CrWCN (P3m1)

CrWCN was built from NbWCN (P3m1; itself made from NbN by substitution) by replacing Nb by Cr.

We optimised the atoms and lattice with plane-wave PBEsol in VASP, keeping the symmetry. For comparison we relaxed it with the machine-learned potential SevenNet-l3i5.

Computing times, on virtual CPUs of a shared server
Method | k-points | One run
PBEsol (VASP) | 15×15×7 | not given
r2SCAN (GPAW) | 15×15×7 | 4.4 min on 2 CPUs
SevenNet-l3i5 | n/a | under 1 s on 1 CPU
One run is the wall time to compute the 4-atom cell from scratch, at fixed geometry with those k-points, plus any analysis of its bands, orbitals and charges, which differs between methods.

The properties listed below are for a state with no moment on Cr. The formation energy's elemental references include diamond-cubic C. The plasma energy is the unscreened one, from the bands' slopes on the Fermi surface, which was sampled on a fine grid of its own, and not on the k-mesh. It is not the plasmon's energy, which is shifted by transitions between bands. Among metals that have been measured, Drude fits to optical data mostly come within 10% of such values for simple and noble metals. They are up to about 40% lower for transition metals and their compounds, and lower still for strongly correlated ones. The mean over directions is a root mean square. Spin-orbit coupling can matter with W: in tests on metals with 5d elements, it lowered the plasma energy by 5% typically and 17% at most. The product ρλ of resistivity and mean free path follows from the Fermi surface alone, which was sampled on a fine grid of its own, and not on the k-mesh. It assumes one mean free path λ for all electrons, and gives neither ρ nor λ by itself. The smaller it is, the less resistivity a thin film's or wire's surfaces add. As a guide to real films it is rough: among metals that have been measured, fits to resistivity against thickness match it for some, and are larger for most, at times tenfold. The mean over directions is a harmonic one. Spin-orbit coupling can matter with W: in tests on W and Pt, it raised ρλ by 10 to 25%.

The crystal is trigonal (P3m1). Its primitive cell in extended XYZ format, in Å:
4
Lattice="2.8032 0 0 -1.4016 2.4277 0 0 0 5.3882" pbc="T T T"
C 0 1.618 0.071
N 0 1.618 2.638
Cr 1.402 0.809 1.332
W 1.402 0.809 4.04

Property | Method and value
Formation energy (eV/atom) | PBEsol gives −0.387, SevenNet-l3i5 gives −0.188
Volume per atom (Å³) | PBEsol gives 9.17, SevenNet-l3i5 gives 9.52
Drude plasma energy (mean over directions), in eV | PBEsol gives 4.67
Resistivity times mean free path, ρλ (mean over directions), in 10⁻¹⁶ Ω m² | PBEsol gives 8.9

It has no band gap in PBEsol, and the states at the Fermi level are mainly Cr d and W d.

At 0 K, PBEsol finds no imaginary vibration at the zone centre.